Computed properties of BeHgCdO3 (Imm2)

BeHgCdO3 was built from BeHgZnTe3 (Imm2; itself made from ZnTe by substitution) by replacing Zn by Cd, then replacing Te by O.

Structure relaxed by r2SCAN in our DFT code. Relaxed separately: the hybrid HSE06 (our DFT code) and the machine-learned potential SevenNet-0.

Computing times, on virtual CPUs of a shared AMD EPYC server
Method | k-points | One run
r2SCAN (our DFT code) | 9×9×9 | 79 s on 1 CPU
rSCAN (VASP) | 9×9×9 | not given
LMBJ (VASP) | 9×9×9 | not given
HSE06 (our DFT code) | 5×5×5 | 64 s on 1 CPU
SevenNet-0 | n/a | under 1 s on 1 CPU
One run is the wall time to compute the 6-atom cell from scratch, at fixed geometry with those k-points, plus any analysis of its bands, orbitals and charges, which differs between methods. Semilocal runs correct the energies, forces and stresses of HSE06 (our DFT code) for a coarse k-mesh, and a single run's time leaves them out.

A machine-learned potential finds that this structure, once disturbed, distorts and gains at least 12 meV per atom. Spin-orbit coupling is left out of the properties listed below, though the crystal holds Hg. The HSE06 k-mesh is coarse, which can put its gap about 0.1 eV off.

The crystal is orthorhombic (Imm2). Its primitive cell in extended XYZ format, in Å:
6
Lattice="0 -3.0962 0 -3.1007 0 0 1.5503 -1.5481 -7.8569" pbc="T T T"
Be 0 -3.096 -7.829
Cd -1.55 -1.548 -5.51
O -1.55 -3.096 -4.008
O 0 -1.548 -7.036
O 0 -1.548 -0.732
Hg 0 -3.096 -2.383

Band gap (eV): r2SCAN gives 0.00, HSE06 gives 0.84
Formation energy (eV/atom): r2SCAN gives −1.268, HSE06 gives −1.117, SevenNet-0 gives −1.159
Volume per atom (Å³): r2SCAN gives 12.57, HSE06 gives 12.59, SevenNet-0 gives 13.10
Harmonic-mean electron mass (m_e): HSE06 gives 0.184
Harmonic-mean hole mass (m_e): HSE06 gives 0.50
Highest TO phonon at Γ (cm⁻¹): r2SCAN gives 704, SevenNet-0 gives 672

It has no band gap in r2SCAN. LMBJ in the program VASP disagrees on the harmonic-mean hole mass, giving 0.79 m_e.

At 0 K, r2SCAN finds it unstable, with imaginary vibration at the zone centre (down to 57i cm⁻¹).